Trigonal Hf4WC5 from first principles

Hf4WC5 was built from Zr4WC5 (R-3m) by replacing Zr by Hf.

The geometry is from PBE (Quantum ESPRESSO, 50 Ry cutoff) under symmetry constraints. Values from the machine-learned potential MACE-MPA-0 follow a separate relaxation.

Computing times, on virtual CPUs of a shared server
Method | k-points | One run
PBE (Quantum ESPRESSO) | 10×10×10 | 12 min on 8 CPUs
LAK (VASP) | 10×10×10 | not given
MACE-MPA-0 | n/a | under 1 s on 1 CPU
One run is the wall time to compute the 10-atom cell from scratch, at fixed geometry with those k-points, plus any analysis of its bands, orbitals and charges, which differs between methods.

The density of states is a broadened average over interpolated bands, and can be 20% or more from the value at the Fermi level itself. The formation energy's elemental references include diamond-cubic C.

The crystal is trigonal, R-3m (No. 166, hexagonal axes), with a = 3.244 Å, c = 39.784 Å. Its sites are C 6c (0, 0, 0.4016), 3a (0, 0, 0), 6c (0, 0, 0.1970); Hf 6c (0, 0, 0.1018), 6c (0, 0, 0.2994); W 3b (0, 0, 1/2).

At 0 K, MACE-MPA-0 finds no imaginary vibration in a supercell of 40 atoms.

Property | Method and value
Formation energy (eV/atom) | PBE gives −0.793, MACE-MPA-0 gives −0.816
Volume per atom (Å³) | PBE gives 12.09, MACE-MPA-0 gives 12.05
Bulk modulus (GPa) | MACE-MPA-0 gives 312
Density of states at E_F (states/eV per atom) | PBE gives 0.20

It has no band gap in PBE, and the states at the Fermi level are mainly W d, C p and Hf d.